Relaxed structures: Ge2Si3C3

In Ge2Si3C3, every Ge atom was replaced by Sn or Pb. Each began in the structure of Ge2Si3C3, and the atoms and the lattice relaxed within its symmetry.

Ge2Si3C3 (Pm), relaxed in rVV10 (VASP):
{"group": "Pm", "cell": {"a": 4.86, "b": 3.176, "c": 7.083, "beta": 91.18}, "sites": [["C", "1a", 0.2347, 0, 0.2024], ["C", "1b", 0.5285, 0.5, 0.8158], ["C", "1b", 0.7255, 0.5, 0.9949], ["Ge", "1a", 0.088, 0, 0.4759], ["Ge", "1b", 0.6949, 0.5, 0.5201], ["Si", "1a", 0.3105, 0, 0.7819], ["Si", "1a", 0.9576, 0, 0.0067], ["Si", "1b", 0.4602, 0.5, 0.2022]]}

Ge2Si3C3 (Pm), relaxed in r2SCAN+SOC (our DFT code):
{"group": "Pm", "cell": {"a": 4.788, "b": 3.137, "c": 6.931, "beta": 90.58}, "sites": [["C", "1a", 0.2309, 0, 0.2088], ["C", "1b", 0.5347, 0.5, 0.8057], ["C", "1b", 0.7247, 0.5, 0.9953], ["Ge", "1a", 0.0834, 0, 0.478], ["Ge", "1b", 0.6976, 0.5, 0.5203], ["Si", "1a", 0.3116, 0, 0.7778], ["Si", "1a", 0.9585, 0, 0.0081], ["Si", "1b", 0.4586, 0.5, 0.206]]}

Ge2Si3C3 (Pm), relaxed in MS-B86bl (VASP):
{"group": "Pm", "cell": {"a": 4.808, "b": 3.14, "c": 6.944, "beta": 90.54}, "sites": [["C", "1a", 0.231, 0, 0.208], ["C", "1b", 0.5345, 0.5, 0.8074], ["C", "1b", 0.7255, 0.5, 0.9959], ["Ge", "1a", 0.0848, 0, 0.4772], ["Ge", "1b", 0.6946, 0.5, 0.5204], ["Si", "1a", 0.3122, 0, 0.7775], ["Si", "1a", 0.9587, 0, 0.0075], ["Si", "1b", 0.4586, 0.5, 0.2061]]}

Ge2Si3C3 (Pm), relaxed in HSE06 (our DFT code):
{"group": "Pm", "cell": {"a": 4.795, "b": 3.106, "c": 6.936, "beta": 90.57}, "sites": [["C", "1a", 0.2299, 0, 0.2081], ["C", "1b", 0.5367, 0.5, 0.8065], ["C", "1b", 0.7241, 0.5, 0.9945], ["Ge", "1a", 0.0895, 0, 0.4774], ["Ge", "1b", 0.6917, 0.5, 0.5214], ["Si", "1a", 0.312, 0, 0.7796], ["Si", "1a", 0.9576, 0, 0.0084], ["Si", "1b", 0.4586, 0.5, 0.204]]}

Ge2Si3C3 (Pm), relaxed in LDA (CP2K):
{"group": "Pm", "cell": {"a": 4.749, "b": 3.101, "c": 6.841, "beta": 90.45}, "sites": [["C", "1a", 0.2303, 0, 0.2095], ["C", "1b", 0.5367, 0.5, 0.8055], ["C", "1b", 0.724, 0.5, 0.9939], ["Ge", "1a", 0.0833, 0, 0.4782], ["Ge", "1b", 0.697, 0.5, 0.5209], ["Si", "1a", 0.312, 0, 0.7772], ["Si", "1a", 0.9582, 0, 0.0083], ["Si", "1b", 0.4585, 0.5, 0.2064]]}

Sn2Si3C3 (Pm), relaxed in r2SCAN (our DFT code):
{"group": "Pm", "cell": {"a": 5.009, "b": 3.137, "c": 7.746, "beta": 94.75}, "sites": [["C", "1a", 0.2507, 0, 0.1685], ["C", "1b", 0.4943, 0.5, 0.8607], ["C", "1b", 0.7288, 0.5, 0.9991], ["Si", "1a", 0.2963, 0, 0.8083], ["Si", "1a", 0.9504, 0, 0.0047], ["Si", "1b", 0.4664, 0.5, 0.1764], ["Sn", "1a", 0.1441, 0, 0.4578], ["Sn", "1b", 0.6689, 0.5, 0.5245]]}

Sn2Si3C3 (Pm), relaxed in PBEsol (our DFT code):
{"group": "Pm", "cell": {"a": 4.998, "b": 3.128, "c": 7.678, "beta": 95.44}, "sites": [["C", "1a", 0.2561, 0, 0.1656], ["C", "1b", 0.4944, 0.5, 0.859], ["C", "1b", 0.7294, 0.5, 0.9985], ["Si", "1a", 0.293, 0, 0.8061], ["Si", "1a", 0.9503, 0, 0.0031], ["Si", "1b", 0.4727, 0.5, 0.1789], ["Sn", "1a", 0.1382, 0, 0.4518], ["Sn", "1b", 0.6659, 0.5, 0.537]]}

Sn2Si3C3 (Pm), relaxed in r2SCAN+SOC (our DFT code):
{"group": "Pm", "cell": {"a": 5.01, "b": 3.138, "c": 7.746, "beta": 94.77}, "sites": [["C", "1a", 0.2505, 0, 0.1687], ["C", "1b", 0.4938, 0.5, 0.8611], ["C", "1b", 0.7288, 0.5, 0.9992], ["Si", "1a", 0.2961, 0, 0.8085], ["Si", "1a", 0.9503, 0, 0.0047], ["Si", "1b", 0.466, 0.5, 0.1761], ["Sn", "1a", 0.1447, 0, 0.4582], ["Sn", "1b", 0.6697, 0.5, 0.5234]]}

Sn2Si3C3 (Pm), relaxed in MS-B86bl (VASP):
{"group": "Pm", "cell": {"a": 5.017, "b": 3.142, "c": 7.757, "beta": 94.84}, "sites": [["C", "1a", 0.2526, 0, 0.1663], ["C", "1b", 0.4942, 0.5, 0.8608], ["C", "1b", 0.73, 0.5, 0.9993], ["Si", "1a", 0.2958, 0, 0.8083], ["Si", "1a", 0.951, 0, 0.0035], ["Si", "1b", 0.4684, 0.5, 0.1772], ["Sn", "1a", 0.1428, 0, 0.4568], ["Sn", "1b", 0.6651, 0.5, 0.5279]]}

Sn2Si3C3 (Pm), relaxed in HSE06 (our DFT code):
{"group": "Pm", "cell": {"a": 5.043, "b": 3.123, "c": 7.612, "beta": 94.76}, "sites": [["C", "1a", 0.2507, 0, 0.1688], ["C", "1b", 0.4991, 0.5, 0.8576], ["C", "1b", 0.7297, 0.5, 0.9993], ["Si", "1a", 0.2988, 0, 0.8064], ["Si", "1a", 0.9506, 0, 0.0031], ["Si", "1b", 0.4662, 0.5, 0.1775], ["Sn", "1a", 0.137, 0, 0.4561], ["Sn", "1b", 0.6679, 0.5, 0.5312]]}

Sn2Si3C3 (Pm), relaxed in LDA (CP2K):
{"group": "Pm", "cell": {"a": 4.964, "b": 3.108, "c": 7.543, "beta": 94.67}, "sites": [["C", "1a", 0.2526, 0, 0.1699], ["C", "1b", 0.4999, 0.5, 0.8542], ["C", "1b", 0.7291, 0.5, 0.9983], ["Si", "1a", 0.2968, 0, 0.8046], ["Si", "1a", 0.9515, 0, 0.0041], ["Si", "1b", 0.4692, 0.5, 0.1806], ["Sn", "1a", 0.1335, 0, 0.4583], ["Sn", "1b", 0.6675, 0.5, 0.53]]}

Pb2Si3C3 (Pm), unstable to distortion according to a learned potential, relaxed in PBEsol (our DFT code):
{"group": "Pm", "cell": {"a": 4.51, "b": 3.132, "c": 9.287, "beta": 103.76}, "sites": [["C", "1a", 0.3173, 0, 0.1627], ["C", "1b", 0.4597, 0.5, 0.859], ["C", "1b", 0.7258, 0.5, 0.9945], ["Pb", "1a", 0.0787, 0, 0.3754], ["Pb", "1b", 0.679, 0.5, 0.6252], ["Si", "1a", 0.2237, 0, 0.8116], ["Si", "1a", 0.9698, 0, 0.0067], ["Si", "1b", 0.5458, 0.5, 0.165]]}

Pb2Si3C3 (Pm), unstable to distortion according to a learned potential, relaxed in rVV10 (VASP):
{"group": "Pm", "cell": {"a": 4.559, "b": 3.165, "c": 9.728, "beta": 102.97}, "sites": [["C", "1a", 0.3111, 0, 0.1543], ["C", "1b", 0.4627, 0.5, 0.8671], ["C", "1b", 0.7273, 0.5, 0.9943], ["Pb", "1a", 0.0733, 0, 0.3713], ["Pb", "1b", 0.6846, 0.5, 0.6261], ["Si", "1a", 0.2335, 0, 0.8204], ["Si", "1a", 0.9696, 0, 0.0064], ["Si", "1b", 0.5379, 0.5, 0.1601]]}

Pb2Si3C3 (Pm), unstable to distortion according to a learned potential, relaxed in r2SCAN+SOC (our DFT code):
{"group": "Pm", "cell": {"a": 4.504, "b": 3.127, "c": 9.65, "beta": 103.04}, "sites": [["C", "1a", 0.3115, 0, 0.1572], ["C", "1b", 0.4632, 0.5, 0.8632], ["C", "1b", 0.7264, 0.5, 0.9953], ["Pb", "1a", 0.0683, 0, 0.3644], ["Pb", "1b", 0.6919, 0.5, 0.6337], ["Si", "1a", 0.229, 0, 0.8206], ["Si", "1a", 0.9699, 0, 0.0068], ["Si", "1b", 0.5398, 0.5, 0.1587]]}

Pb2Si3C3 (Pm), unstable to distortion according to a learned potential, relaxed in MS-B86bl (VASP):
{"group": "Pm", "cell": {"a": 4.535, "b": 3.14, "c": 9.469, "beta": 103.78}, "sites": [["C", "1a", 0.3165, 0, 0.1598], ["C", "1b", 0.4591, 0.5, 0.8608], ["C", "1b", 0.7274, 0.5, 0.9954], ["Pb", "1a", 0.0776, 0, 0.3721], ["Pb", "1b", 0.6802, 0.5, 0.627], ["Si", "1a", 0.2249, 0, 0.8161], ["Si", "1a", 0.9699, 0, 0.0064], ["Si", "1b", 0.5445, 0.5, 0.1624]]}

Pb2Si3C3 (Pm), unstable to distortion according to a learned potential, relaxed in HSE06 (our DFT code):
{"group": "Pm", "cell": {"a": 4.51, "b": 3.133, "c": 9.382, "beta": 103.6}, "sites": [["C", "1a", 0.3169, 0, 0.1615], ["C", "1b", 0.4618, 0.5, 0.8597], ["C", "1b", 0.7279, 0.5, 0.9951], ["Pb", "1a", 0.0767, 0, 0.3717], ["Pb", "1b", 0.6768, 0.5, 0.6275], ["Si", "1a", 0.2271, 0, 0.8162], ["Si", "1a", 0.9699, 0, 0.0069], ["Si", "1b", 0.5429, 0.5, 0.1614]]}

Pb2Si3C3 (Pm), unstable to distortion according to a learned potential, relaxed in LDA (CP2K):
{"group": "Pm", "cell": {"a": 4.477, "b": 3.099, "c": 9.103, "beta": 104.17}, "sites": [["C", "1a", 0.3187, 0, 0.1656], ["C", "1b", 0.4583, 0.5, 0.8546], ["C", "1b", 0.7245, 0.5, 0.9948], ["Pb", "1a", 0.0859, 0, 0.3777], ["Pb", "1b", 0.6768, 0.5, 0.6232], ["Si", "1a", 0.2196, 0, 0.8099], ["Si", "1a", 0.9693, 0, 0.0068], ["Si", "1b", 0.547, 0.5, 0.1674]]}

Sn2Si3C3 (Pm), held on the lattice of Ge2Si3C3, relaxed in r2SCAN (our DFT code):
{"group": "Pm", "cell": {"a": 4.788, "b": 3.137, "c": 6.933, "beta": 90.6}, "sites": [["C", "1a", 0.2467, 0, 0.174], ["C", "1b", 0.5197, 0.5, 0.8333], ["C", "1b", 0.7346, 0.5, 0.9993], ["Si", "1a", 0.309, 0, 0.8042], ["Si", "1a", 0.9477, 0, 0.005], ["Si", "1b", 0.4592, 0.5, 0.1862], ["Sn", "1a", 0.1199, 0, 0.4731], ["Sn", "1b", 0.6632, 0.5, 0.525]]}

Sn2Si3C3 (Pm), held on the lattice of Ge2Si3C3, relaxed in PBEsol (our DFT code):
{"group": "Pm", "cell": {"a": 4.791, "b": 3.124, "c": 6.921, "beta": 90.61}, "sites": [["C", "1a", 0.2477, 0, 0.1712], ["C", "1b", 0.5195, 0.5, 0.8356], ["C", "1b", 0.7344, 0.5, 0.9983], ["Si", "1a", 0.3083, 0, 0.8054], ["Si", "1a", 0.9456, 0, 0.0049], ["Si", "1b", 0.4601, 0.5, 0.1861], ["Sn", "1a", 0.1212, 0, 0.4714], ["Sn", "1b", 0.6631, 0.5, 0.5271]]}

Sn2Si3C3 (Pm), held on the lattice of Ge2Si3C3, relaxed in r2SCAN+SOC (our DFT code):
{"group": "Pm", "cell": {"a": 4.788, "b": 3.137, "c": 6.931, "beta": 90.59}, "sites": [["C", "1a", 0.2466, 0, 0.1742], ["C", "1b", 0.5199, 0.5, 0.8332], ["C", "1b", 0.7345, 0.5, 0.9993], ["Si", "1a", 0.3091, 0, 0.8042], ["Si", "1a", 0.9478, 0, 0.005], ["Si", "1b", 0.459, 0.5, 0.1862], ["Sn", "1a", 0.1198, 0, 0.4733], ["Sn", "1b", 0.6633, 0.5, 0.5248]]}

Sn2Si3C3 (Pm), held on the lattice of Ge2Si3C3, relaxed in MS-B86bl (VASP):
{"group": "Pm", "cell": {"a": 4.807, "b": 3.141, "c": 6.943, "beta": 90.57}, "sites": [["C", "1a", 0.2477, 0, 0.1711], ["C", "1b", 0.5186, 0.5, 0.8358], ["C", "1b", 0.7355, 0.5, 0.0002], ["Si", "1a", 0.3097, 0, 0.8046], ["Si", "1a", 0.9471, 0, 0.0039], ["Si", "1b", 0.4587, 0.5, 0.1863], ["Sn", "1a", 0.1203, 0, 0.4721], ["Sn", "1b", 0.6624, 0.5, 0.526]]}

Sn2Si3C3 (Pm), held on the lattice of Ge2Si3C3, relaxed in HSE06 (our DFT code):
{"group": "Pm", "cell": {"a": 4.795, "b": 3.105, "c": 6.936, "beta": 90.58}, "sites": [["C", "1a", 0.2445, 0, 0.1767], ["C", "1b", 0.522, 0.5, 0.8313], ["C", "1b", 0.7326, 0.5, 0.9981], ["Si", "1a", 0.308, 0, 0.804], ["Si", "1a", 0.9478, 0, 0.0055], ["Si", "1b", 0.4601, 0.5, 0.1859], ["Sn", "1a", 0.12, 0, 0.4734], ["Sn", "1b", 0.6649, 0.5, 0.525]]}

Sn2Si3C3 (Pm), held on the lattice of Ge2Si3C3, relaxed in LDA (CP2K):
{"group": "Pm", "cell": {"a": 4.747, "b": 3.101, "c": 6.842, "beta": 90.43}, "sites": [["C", "1a", 0.2458, 0, 0.1769], ["C", "1b", 0.522, 0.5, 0.831], ["C", "1b", 0.7339, 0.5, 0.9975], ["Si", "1a", 0.3087, 0, 0.8028], ["Si", "1a", 0.948, 0, 0.0061], ["Si", "1b", 0.4599, 0.5, 0.1876], ["Sn", "1a", 0.1164, 0, 0.4748], ["Sn", "1b", 0.6654, 0.5, 0.5234]]}
